Relaxed structures: Zr2SiGeO8

Superlattices of Zr2SiGeO8 and Hf2SiGeO8 were built with (001) interfaces. Each has n planes of Zr and then n of Hf, and n was varied. Each stands free: its atoms and lattice relaxed, so the two kinds of layer share one in-plane lattice. The two pure crystals are given unstrained, in the same structure.

HfZrSiGeO8 (I-4), 1 + 1 superlattice, relaxed in PBEsol (VASP):
{"group": "I-4", "cell": {"a": 4.792, "c": 10.455}, "sites": [["Ge", "2a", 0, 0, 0], ["Hf", "2d", 0, 0.5, 0.75], ["O", "8g", 0.1671, 0.7239, 0.9173], ["O", "8g", 0.1679, 0.2479, 0.3286], ["Si", "2c", 0, 0.5, 0.25], ["Zr", "2b", 0, 0, 0.5]]}

HfZrSiGeO8 (P2), 2 + 2 superlattice, relaxed in PBEsol (VASP):
{"group": "P2", "cell": {"a": 4.791, "b": 10.456, "c": 4.792, "beta": 90.0}, "sites": [["Ge", "1a", 0, 0.9986, 0], ["Ge", "1d", 0.5, 0.5014, 0.5], ["Hf", "1a", 0, 0.5005, 0], ["Hf", "1c", 0.5, 0.7493, 0], ["O", "2e", 0.1675, 0.6702, 0.2469], ["O", "2e", 0.1675, 0.0816, 0.7251], ["O", "2e", 0.2241, 0.4196, 0.3304], ["O", "2e", 0.2475, 0.3308, 0.835], ["O", "2e", 0.252, 0.8278, 0.6676], ["O", "2e", 0.2764, 0.9164, 0.1675], ["O", "2e", 0.3304, 0.5824, 0.7774], ["O", "2e", 0.3349, 0.1712, 0.2513], ["Si", "1b", 0, 0.7488, 0.5], ["Si", "1c", 0.5, 0.2512, 0], ["Zr", "1b", 0, 0.2507, 0.5], ["Zr", "1d", 0.5, 0.9995, 0.5]]}
